Relaxed structures: TiSn3S8

Biaxial strain was applied to TiSn3S8 in the (0001) plane. Positive strain is tensile. Indices refer to the conventional cell of the ordered crystal (R-3m). On the cubic axes of the simpler crystal in which Ti and Sn aren't told apart, (0001) is of the type {111}. The atoms and the rest of the lattice relaxed, so that the only stress is the imposed one.

TiSn3S8 (R-3m), +0.75% biaxial strain in the (0001) plane, relaxed in PBEsol (Quantum ESPRESSO):
{"group": "R-3m", "cell": {"a": 7.379, "c": 17.149}, "sites": [["S", "6c", 0, 0, 0.2489], ["S", "18h", 0.0145, 0.5073, 0.2456], ["Sn", "9e", 0, 0.5, 0], ["Ti", "3b", 0, 0, 0.5]]}

TiSn3S8 (R-3m), +1.5% biaxial strain in the (0001) plane, relaxed in PBEsol (Quantum ESPRESSO):
{"group": "R-3m", "cell": {"a": 7.434, "c": 17.092}, "sites": [["S", "6c", 0, 0, 0.2491], ["S", "18h", 0.0166, 0.5083, 0.2457], ["Sn", "9e", 0, 0.5, 0], ["Ti", "3b", 0, 0, 0.5]]}

TiSn3S8 (R-3m), +2.25% biaxial strain in the (0001) plane, relaxed in PBEsol (Quantum ESPRESSO):
{"group": "R-3m", "cell": {"a": 7.488, "c": 17.028}, "sites": [["S", "6c", 0, 0, 0.2491], ["S", "18h", 0.0186, 0.5093, 0.2457], ["Sn", "9e", 0, 0.5, 0], ["Ti", "3b", 0, 0, 0.5]]}

TiSn3S8 (R-3m), +2.25% biaxial strain in the (0001) plane, other dimensions held, relaxed in PBEsol (Quantum ESPRESSO):
{"group": "R-3m", "cell": {"a": 7.488, "c": 17.22}, "sites": [["S", "6c", 0, 0, 0.2501], ["S", "18h", 0.0196, 0.5098, 0.246], ["Sn", "9e", 0, 0.5, 0], ["Ti", "3b", 0, 0, 0.5]]}
